Crystal record: Ta2V2CN3 (C2/m)

This crystal was modelled from Ta2Nb2CN3 (C2/m; itself made from NbN by substitution) by replacing Nb by V.

Method
PBEsol: plane-wave DFT (VASP), gave the structure
MACE-MPA-0: machine-learned potential, relaxed for itself

Computing times, on virtual CPUs of a shared server
Method | k-points | One run
PBEsol (VASP) | 12×8×12 | 2.8 min on 4 CPUs
r2SCAN (VASP) | 12×8×12 | 3.1 min on 8 CPUs
MACE-MPA-0 | n/a | under 1 s on 1 CPU
One run is the wall time to compute the 8-atom cell from scratch, at fixed geometry with those k-points, plus any analysis of its bands, orbitals and charges, which differs between methods.

The density of states is a broadened average over interpolated bands, and can be 20% or more from the value at the Fermi level itself. The formation energy's elemental references include diamond-cubic C.

Properties
Method | Formation energy (eV/atom) | Volume per atom (Å³) | Bulk modulus (GPa) | Density of states at E_F (states/eV per atom)
PBEsol | −1.074 | 9.60 | n/a | 0.44
MACE-MPA-0 | −0.866 | 9.89 | 235 | n/a

It has no band gap in PBEsol, and the states at the Fermi level are mainly V d and Ta d.

Stability
At 0 K, MACE-MPA-0 finds no imaginary vibration in a supercell of 32 atoms.

Structure
data_Ta2V2CN3
_symmetry_space_group_name_H-M 'C2/m'
_symmetry_Int_Tables_number 12
_cell_length_a 11.645
_cell_length_b 2.91
_cell_length_c 4.988
_cell_angle_alpha 90
_cell_angle_beta 114.69
_cell_angle_gamma 90
loop_
_atom_site_label
_atom_site_fract_x
_atom_site_fract_y
_atom_site_fract_z
C1 0 0.5 0.5
N1 0 0 0
N2 0.2476 0 0.2624
V1 0.6247 0 0.2908
Ta1 0.1237 0 0.7941